Relaxed structures: La2PtSi6

Biaxial strain was applied to La2PtSi6 in the (001) plane. Positive strain is tensile. Indices refer to the conventional cell of the ordered crystal (Amm2). The atoms and the rest of the lattice relaxed, so that the only stress is the imposed one.

La2PtSi6 (Amm2), -0.8% biaxial strain in the (001) plane, relaxed in PBEsol (VASP):
{"group": "Amm2", "cell": {"a": 4.058, "b": 3.953, "c": 22.171}, "sites": [["La", "2b", 0.5, 0, 0.114], ["La", "2b", 0.5, 0, 0.7816], ["Pt", "2a", 0, 0, 0.5549], ["Si", "2a", 0, 0, 0.226], ["Si", "2a", 0, 0, 0.6656], ["Si", "2a", 0, 0, 0.8873], ["Si", "2a", 0, 0, 0.9932], ["Si", "2b", 0.5, 0, 0.3893], ["Si", "2b", 0.5, 0, 0.4951]]}

La2PtSi6 (Amm2), -1.6% biaxial strain in the (001) plane, relaxed in PBEsol (VASP):
{"group": "Amm2", "cell": {"a": 4.026, "b": 3.921, "c": 22.285}, "sites": [["La", "2b", 0.5, 0, 0.1142], ["La", "2b", 0.5, 0, 0.7818], ["Pt", "2a", 0, 0, 0.5552], ["Si", "2a", 0, 0, 0.2258], ["Si", "2a", 0, 0, 0.6657], ["Si", "2a", 0, 0, 0.8874], ["Si", "2a", 0, 0, 0.9928], ["Si", "2b", 0.5, 0, 0.3894], ["Si", "2b", 0.5, 0, 0.4947]]}

La2PtSi6 (Amm2), -2.4% biaxial strain in the (001) plane, relaxed in PBEsol (VASP):
{"group": "Amm2", "cell": {"a": 3.993, "b": 3.889, "c": 22.402}, "sites": [["La", "2b", 0.5, 0, 0.1143], ["La", "2b", 0.5, 0, 0.7821], ["Pt", "2a", 0, 0, 0.5554], ["Si", "2a", 0, 0, 0.2256], ["Si", "2a", 0, 0, 0.6658], ["Si", "2a", 0, 0, 0.8876], ["Si", "2a", 0, 0, 0.9923], ["Si", "2b", 0.5, 0, 0.3896], ["Si", "2b", 0.5, 0, 0.4943]]}

La2PtSi6 (Amm2), -2.4% biaxial strain in the (001) plane, other dimensions held, relaxed in PBEsol (VASP):
{"group": "Amm2", "cell": {"a": 3.993, "b": 3.889, "c": 22.061}, "sites": [["La", "2b", 0.5, 0, 0.1148], ["La", "2b", 0.5, 0, 0.7816], ["Pt", "2a", 0, 0, 0.5556], ["Si", "2a", 0, 0, 0.2268], ["Si", "2a", 0, 0, 0.6664], ["Si", "2a", 0, 0, 0.8866], ["Si", "2a", 0, 0, 0.9923], ["Si", "2b", 0.5, 0, 0.3887], ["Si", "2b", 0.5, 0, 0.4943]]}
